Relaxed structures: TaRhCoZn

One point defect at a time was put into TaRhCoZn: Ta-on-Co antisite; Zn vacancy. The perfect cell has 32 atoms. Its lattice was held, and the atoms relaxed.

TaRhCoZn (F-43m), spin-polarized, relaxed in r2SCAN:
{"group": "F-43m", "cell": {"a": 6.049}, "sites": [["Co", "4d", 0.25, 0.25, 0.75], ["Rh", "4c", 0.25, 0.25, 0.25], ["Ta", "4a", 0, 0, 0], ["Zn", "4b", 0, 0, 0.5]]}

TaRhCoZn (F-43m), spin-polarized, relaxed in r2SCAN+rVV10:
{"group": "F-43m", "cell": {"a": 6.03}, "sites": [["Co", "4d", 0.25, 0.25, 0.75], ["Rh", "4c", 0.25, 0.25, 0.25], ["Ta", "4a", 0, 0, 0], ["Zn", "4b", 0, 0, 0.5]]}

A neutral Ta-on-Co antisite in TaRhCoZn (F-43m), 32-atom cell, spin-polarized, relaxed in r2SCAN (doubtful):
{"group": "F-43m", "cell": {"a": 12.099}, "sites": [["Co", "4c", 0.25, 0.25, 0.25], ["Co", "24f", 0, 0, 0.2488], ["Rh", "4a", 0, 0, 0], ["Rh", "4b", 0, 0, 0.5], ["Rh", "24g", 0.0009, 0.25, 0.75], ["Ta", "4d", 0.25, 0.25, 0.75], ["Ta", "16e", 0.1211, 0.1211, 0.6211], ["Ta", "16e", 0.1257, 0.1257, 0.1257], ["Zn", "16e", 0.1213, 0.1213, 0.8787], ["Zn", "16e", 0.126, 0.126, 0.374]]}

A neutral Ta-on-Co antisite in TaRhCoZn (F-43m), 32-atom cell, spin-polarized, relaxed in PBEsol:
{"group": "F-43m", "cell": {"a": 12.003}, "sites": [["Co", "4c", 0.25, 0.25, 0.25], ["Co", "24f", 0, 0, 0.2484], ["Rh", "4a", 0, 0, 0], ["Rh", "4b", 0, 0, 0.5], ["Rh", "24g", 0.0012, 0.25, 0.25], ["Ta", "4d", 0.25, 0.25, 0.75], ["Ta", "16e", 0.1219, 0.1219, 0.6219], ["Ta", "16e", 0.1254, 0.1254, 0.1254], ["Zn", "16e", 0.1221, 0.1221, 0.8779], ["Zn", "16e", 0.1256, 0.1256, 0.3744]]}

A neutral Ta-on-Co antisite in TaRhCoZn (F-43m), 32-atom cell, spin-polarized, relaxed in r2SCAN+rVV10 (doubtful):
{"group": "F-43m", "cell": {"a": 12.059}, "sites": [["Co", "4c", 0.25, 0.25, 0.25], ["Co", "24f", 0, 0, 0.2487], ["Rh", "4a", 0, 0, 0], ["Rh", "4b", 0, 0, 0.5], ["Rh", "24g", 0.0009, 0.25, 0.75], ["Ta", "4d", 0.25, 0.25, 0.75], ["Ta", "16e", 0.1211, 0.1211, 0.6211], ["Ta", "16e", 0.1257, 0.1257, 0.1257], ["Zn", "16e", 0.1213, 0.1213, 0.8787], ["Zn", "16e", 0.126, 0.126, 0.374]]}

A neutral Zn vacancy in TaRhCoZn (F-43m), 32-atom cell, spin-polarized, relaxed in r2SCAN:
{"group": "F-43m", "cell": {"a": 12.099}, "sites": [["Co", "16e", 0.1252, 0.1252, 0.1252], ["Co", "16e", 0.1262, 0.1262, 0.6262], ["Rh", "16e", 0.1249, 0.1249, 0.3751], ["Rh", "16e", 0.1274, 0.1274, 0.8726], ["Ta", "4a", 0, 0, 0], ["Ta", "4b", 0, 0, 0.5], ["Ta", "24g", 0.0016, 0.25, 0.75], ["Zn", "4c", 0.25, 0.25, 0.25], ["Zn", "24f", 0, 0, 0.2492]]}

A neutral Zn vacancy in TaRhCoZn (F-43m), 32-atom cell, spin-polarized, relaxed in PBEsol:
{"group": "F-43m", "cell": {"a": 12.003}, "sites": [["Co", "16e", 0.1251, 0.1251, 0.1251], ["Co", "16e", 0.1264, 0.1264, 0.6264], ["Rh", "16e", 0.1251, 0.1251, 0.3749], ["Rh", "16e", 0.1281, 0.1281, 0.8719], ["Ta", "4a", 0, 0, 0], ["Ta", "4b", 0, 0, 0.5], ["Ta", "24g", 0.0014, 0.25, 0.75], ["Zn", "4c", 0.25, 0.25, 0.25], ["Zn", "24f", 0, 0, 0.2492]]}

A neutral Zn vacancy in TaRhCoZn (F-43m), 32-atom cell, spin-polarized, relaxed in r2SCAN+rVV10:
{"group": "F-43m", "cell": {"a": 12.059}, "sites": [["Co", "16e", 0.1252, 0.1252, 0.1252], ["Co", "16e", 0.1262, 0.1262, 0.6262], ["Rh", "16e", 0.1249, 0.1249, 0.3751], ["Rh", "16e", 0.1275, 0.1275, 0.8725], ["Ta", "4a", 0, 0, 0], ["Ta", "4b", 0, 0, 0.5], ["Ta", "24g", 0.0015, 0.25, 0.75], ["Zn", "4c", 0.25, 0.25, 0.25], ["Zn", "24f", 0, 0, 0.2492]]}
